Relaxed structures: SiO2

In SiO2, a fraction x of the Si atoms was replaced by Ge. Every composition used one cell of 12 atoms with 4 of these sites, and the atoms and the lattice relaxed.

Si3GeO8 (C2), relaxed in PBEsol (VASP):
{"group": "C2", "cell": {"a": 7.115, "b": 7.11, "c": 7.011, "beta": 90.26}, "sites": [["Ge", "2a", 0, 0.1955, 0], ["O", "4c", 0.0518, 0.3279, 0.7981], ["O", "4c", 0.0711, 0.6792, 0.6779], ["O", "4c", 0.1687, 0.9403, 0.4257], ["O", "4c", 0.1902, 0.0513, 0.0573], ["Si", "2b", 0, 0.8065, 0.5], ["Si", "4c", 0.1944, 0.5003, 0.7479]]}

SiGeO4 (C2221), relaxed in LDA (GPAW):
{"group": "C222_1", "cell": {"a": 6.882, "b": 6.891, "c": 6.843}, "sites": [["Ge", "4a", 0.1751, 0, 0], ["O", "8c", 0.0257, 0.1987, 0.9491], ["O", "8c", 0.1902, 0.4622, 0.713], ["Si", "4b", 0, 0.3259, 0.75]]}

GeO2 (P41212), relaxed in LDA (GPAW):
{"group": "P4_12_12", "cell": {"a": 4.795, "c": 7.098}, "sites": [["Ge", "4a", 0.1629, 0.1629, 0], ["O", "8b", 0.1956, 0.7775, 0.465]]}
